Relaxed structures: NbRu2Al6

In NbRu2Al6, every Ru atom was replaced by Co, Cu, Rh or Ir. Each began in the structure of NbRu2Al6, and the atoms and the lattice relaxed within its symmetry.

NbRu2Al6 (Fmmm), spin-polarized, relaxed in mBEEF (VASP) (doubtful):
{"group": "Fmmm", "cell": {"a": 4.486, "b": 8.634, "c": 13.559}, "sites": [["Al", "8h", 0, 0.1667, 0], ["Al", "16m", 0, 0.1565, 0.3274], ["Nb", "4b", 0, 0, 0.5], ["Ru", "8i", 0, 0, 0.1674]]}

NbRu2Al6 (Fmmm), spin-polarized, relaxed in r2SCAN (VASP) (doubtful):
{"group": "Fmmm", "cell": {"a": 4.498, "b": 8.669, "c": 13.602}, "sites": [["Al", "8h", 0, 0.1667, 0], ["Al", "16m", 0, 0.1577, 0.3276], ["Nb", "4b", 0, 0, 0.5], ["Ru", "8i", 0, 0, 0.167]]}

NbCo2Al6 (Fmmm), relaxed in r2SCAN (VASP):
{"group": "Fmmm", "cell": {"a": 4.256, "b": 9.003, "c": 13.175}, "sites": [["Al", "8h", 0, 0.1695, 0], ["Al", "16m", 0, 0.1483, 0.3249], ["Co", "8i", 0, 0, 0.1708], ["Nb", "4b", 0, 0, 0.5]]}

NbCu2Al6 (Fmmm), relaxed in r2SCAN (VASP):
{"group": "Fmmm", "cell": {"a": 4.345, "b": 9.231, "c": 13.3}, "sites": [["Al", "8h", 0, 0.1792, 0], ["Al", "16m", 0, 0.1473, 0.3208], ["Cu", "8i", 0, 0, 0.1505], ["Nb", "4b", 0, 0, 0.5]]}

NbIr2Al6 (Fmmm), relaxed in mBEEF (VASP):
{"group": "Fmmm", "cell": {"a": 4.512, "b": 8.44, "c": 13.662}, "sites": [["Al", "8h", 0, 0.165, 0], ["Al", "16m", 0, 0.1588, 0.3311], ["Ir", "8i", 0, 0, 0.1715], ["Nb", "4b", 0, 0, 0.5]]}

NbCo2Al6 (Fmmm), held on the lattice of NbRu2Al6, relaxed in PBEsol (VASP):
{"group": "Fmmm", "cell": {"a": 4.519, "b": 8.578, "c": 13.587}, "sites": [["Al", "8h", 0, 0.1659, 0], ["Al", "16m", 0, 0.1524, 0.326], ["Co", "8i", 0, 0, 0.17], ["Nb", "4b", 0, 0, 0.5]]}
